Relaxed structures: GaAs

In GaAs, one As atom in 16 was replaced by N, Sb or Bi. All runs used one cell of 32 atoms, in which the atoms and the lattice relaxed.

N substituting for As in GaAs (F-43m), 1 in 16, relaxed in PBEsol (VASP):
{"group": "I-43m", "cell": {"a": 11.172}, "sites": [["As", "6b", 0, 0, 0.5], ["As", "24g", 0.0005, 0.244, 0.244], ["Ga", "8c", 0.1056, 0.1056, 0.1056], ["Ga", "24g", 0.1256, 0.3721, 0.3721], ["N", "2a", 0, 0, 0]]}

Sb substituting for As in GaAs (F-43m), 1 in 16, relaxed in PBEsol (VASP):
{"group": "I-43m", "cell": {"a": 11.382}, "sites": [["As", "6b", 0, 0, 0.5], ["As", "24g", 0.0001, 0.2519, 0.2519], ["Ga", "8c", 0.1315, 0.1315, 0.1315], ["Ga", "24g", 0.124, 0.124, 0.6248], ["Sb", "2a", 0, 0, 0]]}

Bi substituting for As in GaAs (F-43m), 1 in 16, relaxed in PBEsol (VASP):
{"group": "I-43m", "cell": {"a": 11.406}, "sites": [["As", "6b", 0, 0, 0.5], ["As", "24g", 0, 0.2526, 0.7474], ["Bi", "2a", 0, 0, 0], ["Ga", "8c", 0.1341, 0.1341, 0.1341], ["Ga", "24g", 0.1236, 0.1236, 0.6247]]}
